Relaxed structures: RhNi2Cu5

In RhNi2Cu5, every Rh atom was replaced by Al, Co or Ru. Each began in the structure of RhNi2Cu5, and the atoms and the lattice relaxed within its symmetry.

RhNi2Cu5 (C2/m), relaxed in PBEsol (VASP):
{"group": "C2/m", "cell": {"a": 8.047, "b": 3.556, "c": 7.116, "beta": 116.3}, "sites": [["Cu", "2c", 0, 0, 0.5], ["Cu", "4i", 0.2462, 0, 0.8689], ["Cu", "4i", 0.2465, 0.5, 0.6199], ["Ni", "4i", 0.0004, 0.5, 0.2514], ["Rh", "2a", 0, 0, 0]]}

CoNi2Cu5 (C2/m), spin-polarized, relaxed in PBEsol (VASP):
{"group": "C2/m", "cell": {"a": 7.963, "b": 3.498, "c": 7.019, "beta": 116.12}, "sites": [["Co", "2a", 0, 0, 0], ["Cu", "2c", 0, 0, 0.5], ["Cu", "4i", 0.2477, 0.5, 0.6247], ["Cu", "4i", 0.2478, 0, 0.8751], ["Ni", "4i", 0.0019, 0.5, 0.243]]}

RuNi2Cu5 (C2/m), spin-polarized, relaxed in PBEsol (VASP):
{"group": "C2/m", "cell": {"a": 8.111, "b": 3.538, "c": 7.094, "beta": 116.09}, "sites": [["Cu", "2c", 0, 0, 0.5], ["Cu", "4i", 0.2449, 0.5, 0.6197], ["Cu", "4i", 0.2457, 0, 0.87], ["Ni", "4i", 0.0016, 0.5, 0.2471], ["Ru", "2a", 0, 0, 0]]}
